Cubic TiTa2Mo from first principles

TiTa2Mo was built from TiV2Mo (F-43m) by replacing V by Ta.

How was it computed?
Our DFT code relaxed the cell in r2SCAN, with our DFT code's soft PAW datasets, plane waves to 500 eV, Gaussian smearing of 0.1 eV. A copy was also relaxed with the hybrid HSE06 (our DFT code).

Computing times, on virtual CPUs of a shared Intel Xeon server
Method | k-points | One run
r2SCAN (our DFT code) | 10×10×10 | 35 s on 1 CPU
rSCAN (VASP) | 10×10×10 | not given
MS0 (VASP) | 10×10×10 | not given
HSE06 (our DFT code) | 8×8×8 | 47 s on 4 CPUs
RPA@r2SCAN (VASP) | n/a | not given
One run is the wall time to compute the 4-atom cell from scratch, at fixed geometry with those k-points, plus any analysis of its bands, orbitals and charges, which differs between methods. The RPA's time for a cell covers about twenty starts of its program, on the primitive cell and several k-meshes, which count as one run.

The plasma energy is the unscreened one, from the bands' slopes on the Fermi surface, which was sampled on a fine grid of its own, and not on the k-mesh. It is not the plasmon's energy, which is shifted by transitions between bands. Among metals that have been measured, Drude fits to optical data mostly come within 10% of such values for simple and noble metals. They are up to about 40% lower for transition metals and their compounds, and lower still for strongly correlated ones. Spin-orbit coupling can matter with Ta: in tests on metals with 5d elements, it lowered the plasma energy by 5% typically and 17% at most. The resistivity is only the part that phonons cause in a perfect, ordered crystal, by the Boltzmann equation with harmonic phonons and no thermal expansion. In tests, half of 74 compounds measured 1.1 to 2 times r2SCAN's value, or 1.2 to 2.1 times PBEsol's, in part from their defects. A quarter measured more, carbides often several times as much, and a few about a third less than was computed. Spin-orbit coupling is left out, and can matter with Ta: in tests with Ta, W, Re, Ir and Pt, leaving it out put the resistivity 4 to 36% low. With a mean free path under about 3 nm a real metal's resistivity begins to saturate. That is left out, and may be why PBEsol puts titanium's and vanadium's about 25% high. Vanadium's is 60% high in r2SCAN, which makes its coupling too strong. HSE06 tends to make a metal's bands too wide and its moments too large, so a GGA is often nearer to measurement.

Where are the atoms?
Cubic, F-43m (No. 216), with a = 6.474 Å
Ti 4a (0, 0, 0)
Ta 4b (0, 0, 1/2), 4c (1/4, 1/4, 1/4)
Mo 4d (1/4, 1/4, 3/4)

What is known of its stability?
At 0 K, r2SCAN finds no imaginary vibration in a supercell of 256 atoms. The RPA's numerical error is about 5 meV per atom in a crystal with a clear gap and 15 in one without, or at times three times that, so it doesn't resolve smaller differences. In RPA@r2SCAN (VASP), at the r2SCAN geometry, this crystal's formation energy from the elements is 0.019 eV/atom.

What does the calculation predict?
Property | Method and value
Formation energy (eV/atom) | r2SCAN gives 0.007, HSE06 gives 0.042
Volume per atom (Å³) | r2SCAN gives 16.96, HSE06 gives 16.89
Resistivity from phonons at 300 K (mean over directions), in μΩ cm | r2SCAN gives 28.7
Drude plasma energy (mean over directions), in eV | r2SCAN gives 7.60

It has no band gap in r2SCAN, and the states at the Fermi level are mainly Ta d and Ti d. It has none in HSE06 either.